Relaxed structures: NaCuMnSe2

One point defect at a time was put into NaCuMnSe2: Mn vacancy; Se-on-Cu antisite; Se interstitial. The perfect cell has 30 atoms. Its lattice was held, and the atoms relaxed.

NaCuMnSe2 (Cm), spin-polarized, relaxed in PBEsol:
{"group": "Cm", "cell": {"a": 6.935, "b": 4.015, "c": 7.127, "beta": 90.15}, "sites": [["Cu", "2a", 0.3335, 0, 0.6308], ["Mn", "2a", 0.1632, 0.5, 0.4066], ["Na", "2a", 0.0012, 0, 0.9986], ["Se", "2a", 0.1669, 0.5, 0.7478], ["Se", "2a", 0.3353, 0, 0.2765]]}

A neutral Mn vacancy in NaCuMnSe2 (Cm), 30-atom cell, spin-polarized, relaxed in PBEsol:
29
Lattice="4.0155 -6.9353 -0.0096 -2.0076 3.4582 -7.1221 8.0303 6.9349 0.0093" pbc="T T T"
Se 4.027 -2.315 -5.3
Se 1.992 1.144 -5.251
Se 6.026 1.125 -5.283
Se 3.992 4.628 -5.292
Se 8.036 4.628 -5.315
Se 6.04 8.103 -5.282
Cu 2.077 -1.21 -4.467
Cu 4.02 2.298 -4.523
Cu 8.028 2.308 -4.511
Cu 6.016 5.757 -4.498
Cu 5.961 -1.21 -4.437
Cu 0.009 2.377 -4.444
Mn 10.09 1.141 -2.858
Mn 3.958 4.651 -2.852
Mn 8.061 4.666 -2.878
Mn 1.931 1.091 -2.828
Mn 6.057 1.107 -2.846
Se 4.01 -4.569 -2.026
Se 2.025 -1.192 -2.024
Se 6.013 -1.16 -1.976
Se 4.004 2.312 -2.024
Se 8.06 2.342 -1.999
Se 6.016 5.772 -1.979
Na 2.062 -3.429 -0.061
Na 0.1 0.07 -0.065
Na 5.979 -3.508 -0.045
Na 3.948 -0.014 -0.049
Na 7.989 -0.019 -0.034
Na 6.018 3.469 -0.009

A neutral Se-on-Cu antisite in NaCuMnSe2 (Cm), 30-atom cell, spin-polarized, relaxed in PBEsol:
30
Lattice="4.0155 -6.9353 -0.0096 -2.0076 3.4582 -7.1221 8.0303 6.9349 0.0093" pbc="T T T"
Na 3.951 -0.063 -7.086
Na 1.931 -3.347 -6.98
Na 0.079 -0.142 -6.947
Se 4.316 -2.494 -5.391
Se 2.082 1.528 -5.373
Se 7.617 4.349 -5.367
Se 6.013 1.093 -5.348
Se 4.079 4.694 -5.315
Se 6.046 8.099 -5.28
Cu 6.087 -1.168 -4.5
Cu 4.136 2.395 -4.502
Se 1.932 -1.155 -4.429
Cu 8.017 2.187 -4.433
Cu -0.002 2.268 -4.431
Cu 5.999 5.846 -4.399
Mn 3.693 -2.184 -3.078
Mn 2.003 0.822 -3.038
Mn 8.252 4.741 -3.028
Mn 6.012 1.117 -2.896
Mn 4.033 4.618 -2.871
Mn 10.062 1.173 -2.819
Se 5.919 -1.223 -2.059
Se 3.936 2.285 -2.052
Se 4.09 -4.551 -2.033
Se 8.02 2.409 -1.994
Se 6.098 5.781 -1.957
Se 1.987 -1.186 -1.483
Na 7.867 -0.106 -0.178
Na 4.238 0.158 -0.145
Na 6.059 3.516 -0.021

A neutral Se interstitial in NaCuMnSe2 (Cm), 30-atom cell, spin-polarized, relaxed in PBEsol:
31
Lattice="4.0155 -6.9353 -0.0096 -2.0076 3.4582 -7.1221 8.0303 6.9349 0.0093" pbc="T T T"
Na 4.055 0.057 -7.123
Na 6.027 3.466 -7.117
Na 10.05 3.423 -6.991
Se 1.985 1.173 -5.403
Se 5.979 7.878 -5.376
Se 4.136 -2.177 -5.348
Se 6.014 1.166 -5.348
Se 4.019 4.592 -5.315
Se 7.968 4.671 -5.335
Cu -0.021 2.331 -4.802
Cu 8.001 2.281 -4.56
Cu 2.016 -1.089 -4.516
Cu 6.116 -1.131 -4.474
Cu 3.989 2.308 -4.517
Cu 6 5.687 -4.411
Se 2.095 -3.54 -3.434
Mn 1.946 1.29 -2.974
Mn 4.101 -2.413 -2.859
Mn 5.886 1.063 -2.924
Mn 10.105 1.089 -2.912
Mn 4.027 4.632 -2.878
Mn 8.059 4.588 -2.845
Se 2.04 -0.899 -1.957
Se 3.987 2.362 -1.998
Se 6.03 -1.168 -1.935
Se 7.837 2.178 -1.948
Se 6.052 5.778 -1.906
Se 4.132 -4.705 -1.719
Na 10 3.474 -0.134
Na 4.034 0.066 -0.033
Na 5.958 3.416 -0.023
